Relaxed structures: MgMnNi2N

In MgMnNi2N, every Ni atom was replaced by Fe, Cu, Zn or Pt. Each began in the structure of MgMnNi2N, and the atoms and the lattice relaxed within its symmetry.

MgMnNi2N (P4/mmm), spin-polarized, relaxed in LAK (VASP) (doubtful):
{"group": "P4/mmm", "cell": {"a": 3.933, "c": 3.926}, "sites": [["Mg", "1a", 0, 0, 0], ["Mn", "1c", 0.5, 0.5, 0], ["N", "1d", 0.5, 0.5, 0.5], ["Ni", "2e", 0, 0.5, 0.5]]}

MgMnFe2N (P4/mmm), spin-polarized, relaxed in LAK (VASP) (doubtful):
{"group": "P4/mmm", "cell": {"a": 3.893, "c": 4.17}, "sites": [["Fe", "2e", 0, 0.5, 0.5], ["Mg", "1a", 0, 0, 0], ["Mn", "1c", 0.5, 0.5, 0], ["N", "1d", 0.5, 0.5, 0.5]]}

MgMnCu2N (P4/mmm), spin-polarized, not the ground state, relaxed in LAK (VASP) (doubtful):
{"group": "P4/mmm", "cell": {"a": 4.077, "c": 3.939}, "sites": [["Cu", "2e", 0, 0.5, 0.5], ["Mg", "1a", 0, 0, 0], ["Mn", "1c", 0.5, 0.5, 0], ["N", "1d", 0.5, 0.5, 0.5]]}

MgMnZn2N (P4/mmm), spin-polarized, not the ground state, unstable to distortion according to a learned potential, relaxed in LAK (VASP) (doubtful):
{"group": "P4/mmm", "cell": {"a": 4.364, "c": 3.995}, "sites": [["Mg", "1a", 0, 0, 0], ["Mn", "1c", 0.5, 0.5, 0], ["N", "1d", 0.5, 0.5, 0.5], ["Zn", "2e", 0, 0.5, 0.5]]}

MgMnPt2N (P4/mmm), spin-polarized, not the ground state, unstable to distortion according to a learned potential, relaxed in LAK (VASP) (doubtful):
{"group": "P4/mmm", "cell": {"a": 4.376, "c": 3.846}, "sites": [["Mg", "1a", 0, 0, 0], ["Mn", "1c", 0.5, 0.5, 0], ["N", "1d", 0.5, 0.5, 0.5], ["Pt", "2e", 0, 0.5, 0.5]]}

MgMnZn2N (P4/mmm), held on the lattice of MgMnNi2N, spin-polarized, relaxed in PBEsol (VASP):
{"group": "P4/mmm", "cell": {"a": 3.845, "c": 3.686}, "sites": [["Mg", "1a", 0, 0, 0], ["Mn", "1c", 0.5, 0.5, 0], ["N", "1d", 0.5, 0.5, 0.5], ["Zn", "2e", 0, 0.5, 0.5]]}

MgMnZn2N (P4/mmm), held on the lattice of MgMnNi2N, spin-polarized, relaxed in LAK (VASP) (doubtful):
{"group": "P4/mmm", "cell": {"a": 3.933, "c": 3.925}, "sites": [["Mg", "1a", 0, 0, 0], ["Mn", "1c", 0.5, 0.5, 0], ["N", "1d", 0.5, 0.5, 0.5], ["Zn", "2e", 0, 0.5, 0.5]]}
